Computed properties of Zr3WSe8 (R-3m)

This crystal was built from Zr3VSe8 (C2/m) by replacing V by W.

Method
Our DFT code relaxed the cell in rVV10, with our DFT code's soft PAW datasets, plane waves to 420 eV, Gaussian smearing of 0.1 eV. That geometry also served for the hybrid HSE06 (our DFT code). A copy was also relaxed with r2SCAN+rVV10 (VASP).

Computing times, on virtual CPUs of a shared AMD EPYC server
Method | k-points | One run
rVV10 (our DFT code) | 5×5×5 | 43 s on 1 CPU
TM (VASP) | 5×5×5 | not given
r2SCAN+rVV10 (VASP) | 5×5×5 | not given
HSE06 (our DFT code) | 5×5×5 | 1.7 min on 8 CPUs
One run is the wall time to compute the 12-atom cell from scratch, at fixed geometry with those k-points, plus any analysis of its bands, orbitals and charges, which differs between methods.

HSE06 tends to make a metal's bands too wide and its moments too large, so a GGA is often nearer to measurement. The density of states is a broadened average over interpolated bands, and can be 20% or more from the value at the Fermi level itself. The geometry comes from the rVV10 functional, which tends to make lattice constants too large, by up to about 3%.

Properties
Property | Method and value
Formation energy (eV/atom) | rVV10 gives −0.981, r2SCAN+rVV10 gives −1.190
Volume per atom (Å³) | rVV10 gives 25.18, r2SCAN+rVV10 gives 24.72
Bulk modulus (GPa) | rVV10 gives 37
Density of states within 0.4 eV of E_F (states/eV per atom) | rVV10 gives 0.46, HSE06 gives 0.35, r2SCAN+rVV10 gives 0.41
Shear modulus (GPa) | rVV10 gives 16
Highest phonon at Γ (cm⁻¹) | rVV10 gives 251

It has no band gap in rVV10, and the states at the Fermi level are mainly W d, Se p and Zr d. It has none in HSE06 either.

Stability
At 0 K, rVV10 finds no imaginary vibration at the zone centre.

Structure
The crystal is trigonal (R-3m). Its primitive cell in POSCAR format:
Zr3WSe8
1.0
6.4123 -3.7022 0.0292
6.4123 3.7022 0.0292
-4.3038 0 6.3444
W Se Zr
1 8 3
Direct
0.5 0.5 0
0.2534 0.2534 0.2603
0.7466 0.7466 0.7397
0.2547 0.2547 0.7448
0.7453 0.7453 0.2552
0.7354 0.2547 0.7448
0.2646 0.7453 0.2552
0.7453 0.2646 0.2552
0.2547 0.7354 0.7448
0 0 0
0 0.5 0
0.5 0 0